Magnetic moments of Ni4SiO7 (P63)

The starting structure is that of Mn4SiO7 (P63), with Mn replaced by Ni.

VASP relaxed the atoms and the lattice in PBE+U, with PBE PAW potentials (O, Si, Ni_pv), a 520 eV cutoff, Gaussian smearing of 0.05 eV, U = 6.2 eV on Ni d and 4×4×5 k-points along the computed cell's own vectors. r2SCAN was run once at that geometry, with no U, from the same starting spins. The spins are collinear and spin–orbit coupling is left out, so no moment has an orbital part. An atom's moment is the part within a sphere round it, so the atoms' moments needn't add up to the cell's. In a test, such moments on V to Ni lay typically 0.2 to 0.4 μB from measured ordered moments. In a test, a search of spin orders like the one below ended with antiparallel spins for three in four known antiferromagnets, and with parallel ones for seven in eight ferromagnets.

Computing times, on virtual CPUs of a shared server
Method | k-points | Work | Runs | Total CPU time
PBE+U (VASP) | 4×4×5 | 1 cell of 24 atoms, relaxed | 12 | 6.7 h
r2SCAN (VASP) | 4×4×5 | 1 cell of 24 atoms, fixed geometry | 1 | 1.9 h
A total includes any relaxation, mostly from another method's geometry, and further runs for band edges, spin states, other properties or references, whose cells and meshes can differ.

The PBE+U formation energy is against the pure elements, each relaxed by the same method but with no U on Ni. It includes the fitted corrections of Wang et al. (2021) that the Materials Project uses: −0.687 eV for each O and −2.541 eV for each Ni. In a test on known compounds, such values lay typically 0.05 eV per atom from measured enthalpies, and over 0.18 in one case of ten. It doesn't show whether the crystal is stable against other compounds.

The crystal is hexagonal (P63). Its 24-atom cell in extended XYZ format, in Å:
24
Lattice="7.7196 0 0 -3.8598 6.6854 0 0 0 4.7284" pbc="T T T"
O 3.86 2.228 1.021
O 0 4.457 3.386
O -2.438 6.327 3.501
O 4.26 5.275 1.137
O 1.021 1.052 1.137
O 2.839 5.634 3.501
O -0.4 1.41 3.501
O 6.298 0.358 1.137
O -0.494 5.874 0.997
O 4.84 3.365 3.361
O 2.386 2.509 3.361
O 1.474 4.177 0.997
O 4.354 0.812 3.361
O -0.98 3.321 0.997
Si 0 4.457 0.289
Si 3.86 2.228 2.653
Ni 0 0 2.32
Ni 3.199 3.939 4.682
Ni 2.709 0.801 4.682
Ni 5.672 1.946 4.682
Ni 0 0 4.684
Ni -1.812 4.74 2.318
Ni 1.151 5.885 2.318
Ni 0.661 2.746 2.318

Spin moments in μB, in the same order of atoms:
PBE+U: −0.07 0.07 0.00 0.00 0.00 0.00 0.00 0.00 0.03 −0.03 −0.03 0.03 −0.03 0.03 0.00 0.00 −0.43 −1.78 −1.78 −1.78 0.43 1.78 1.78 1.78
r2SCAN: −0.11 0.11 0.01 −0.01 −0.01 0.01 0.01 −0.01 0.05 −0.05 −0.05 0.05 −0.05 0.05 0.00 0.00 −0.18 −1.65 −1.65 −1.65 0.18 1.65 1.65 1.65

Net spin moment of the 24-atom cell: PBE+U gives 0.00 μB, r2SCAN gives 0.00 μB
Formation energy: PBE+U gives −1.620 eV/atom
Volume: PBE+U gives 10.17 Å³ per atom

In PBE+U the state given has antiparallel spins that cancel, and a gap at the computed k-points. Its spins started with sizes of 3 μB on Ni. The crystal was first relaxed from a start with parallel spins, and two other patterns of signs were then tried at that geometry. The lower lay 4 meV per atom of Ni below the first state, so it was relaxed in its turn and is the one given. The first had parallel spins, with a net moment of 12.00 μB for this cell. So small a difference leaves the true order open. The relaxation kept the symmetry of the atoms and their starting spins. Any distortions of under 0.02 Å were then averaged out.